Relaxed structures: ScCuO2

The amount of Cr in ScCuO2 was varied, by putting it in place of one Sc atom in cells of 32 and 16 atoms. In each cell the atoms and the lattice relaxed.

Cr substituting for Sc in ScCuO2 (P63/mmc), 12.5% Cr, spin-polarized, relaxed in HSE06 (our DFT code):
{"group": "P-3m1", "cell": {"a": 6.387, "c": 11.363}, "sites": [["Cr", "1a", 0, 0, 0], ["Cu", "2d", "1/3", "2/3", 0.7508], ["Cu", "6i", 0.1611, 0.3222, 0.2487], ["O", "2d", "1/3", "2/3", 0.5897], ["O", "2d", "1/3", "2/3", 0.9122], ["O", "6i", 0.1602, 0.3205, 0.0875], ["O", "6i", 0.1666, 0.3332, 0.4099], ["Sc", "1b", 0, 0, 0.5], ["Sc", "3e", 0, 0.5, 0], ["Sc", "3f", 0, 0.5, 0.5]]}

Cr substituting for Sc in ScCuO2 (P63/mmc), 12.5% Cr, spin-polarized, relaxed in PBEsol (VASP):
{"group": "P-3m1", "cell": {"a": 6.353, "c": 11.324}, "sites": [["Cr", "1a", 0, 0, 0], ["Cu", "2d", "1/3", "2/3", 0.751], ["Cu", "6i", 0.1549, 0.3098, 0.2487], ["O", "2d", "1/3", "2/3", 0.5904], ["O", "2d", "1/3", "2/3", 0.9118], ["O", "6i", 0.1595, 0.3189, 0.0882], ["O", "6i", 0.1666, 0.3332, 0.4091], ["Sc", "1b", 0, 0, 0.5], ["Sc", "3e", 0, 0.5, 0], ["Sc", "3f", 0, 0.5, 0.5]]}

Cr substituting for Sc in ScCuO2 (P63/mmc), 12.5% Cr, spin-polarized, relaxed in r2SCAN (our DFT code):
{"group": "P-3m1", "cell": {"a": 6.373, "c": 11.352}, "sites": [["Cr", "1a", 0, 0, 0], ["Cu", "2d", "1/3", "2/3", 0.7509], ["Cu", "6i", 0.158, 0.316, 0.2487], ["O", "2d", "1/3", "2/3", 0.5904], ["O", "2d", "1/3", "2/3", 0.9116], ["O", "6i", 0.16, 0.3201, 0.0882], ["O", "6i", 0.1666, 0.3331, 0.4092], ["Sc", "1b", 0, 0, 0.5], ["Sc", "3e", 0, 0.5, 0], ["Sc", "3f", 0, 0.5, 0.5]]}

Cr substituting for Sc in ScCuO2 (P63/mmc), 25% Cr, spin-polarized, relaxed in HSE06 (our DFT code):
16
Lattice="3.168 0 0 -1.584 2.7435 0 0 0 22.7029" pbc="T T T"
Cr 0 0 0
O 0 1.829 0.915
Cu 0 1.829 2.751
O 0 1.829 4.586
Sc 0 0 5.618
O 1.584 0.915 6.651
Cu 1.584 0.915 8.485
O 1.584 0.915 10.319
Sc 0 0 11.351
O 0 1.829 12.384
Cu 0 1.829 14.218
O 0 1.829 16.052
Sc 0 0 17.085
O 1.584 0.915 18.117
Cu 1.584 0.915 19.951
O 1.584 0.915 21.788

Cr substituting for Sc in ScCuO2 (P63/mmc), 25% Cr, spin-polarized, relaxed in PBEsol (VASP):
16
Lattice="3.1526 0 0 -1.5763 2.7302 0 0 0 22.5916" pbc="T T T"
Cr 0 0 0
O 0 1.82 0.905
Cu 0 1.82 2.723
O 0 1.82 4.544
Sc 0 0 5.582
O 1.576 0.91 6.62
Cu 1.576 0.91 8.439
O 1.576 0.91 10.258
Sc 0 0 11.296
O 0 1.82 12.334
Cu 0 1.82 14.153
O 0 1.82 15.972
Sc 0 0 17.01
O 1.576 0.91 18.048
Cu 1.576 0.91 19.869
O 1.576 0.91 21.686

Cr substituting for Sc in ScCuO2 (P63/mmc), 25% Cr, spin-polarized, relaxed in r2SCAN (our DFT code):
16
Lattice="3.1609 0 0 -1.5805 2.7375 0 0 0 22.6798" pbc="T T T"
Cr 0 0 0
O 0 1.825 0.924
Cu 0 1.825 2.746
O 0 1.825 4.572
Sc 0 0 5.612
O 1.58 0.912 6.652
Cu 1.58 0.912 8.476
O 1.58 0.912 10.3
Sc 0 0 11.34
O 0 1.825 12.38
Cu 0 1.825 14.204
O 0 1.825 16.028
Sc 0 0 17.068
O 1.58 0.912 18.108
Cu 1.58 0.912 19.933
O 1.58 0.912 21.756
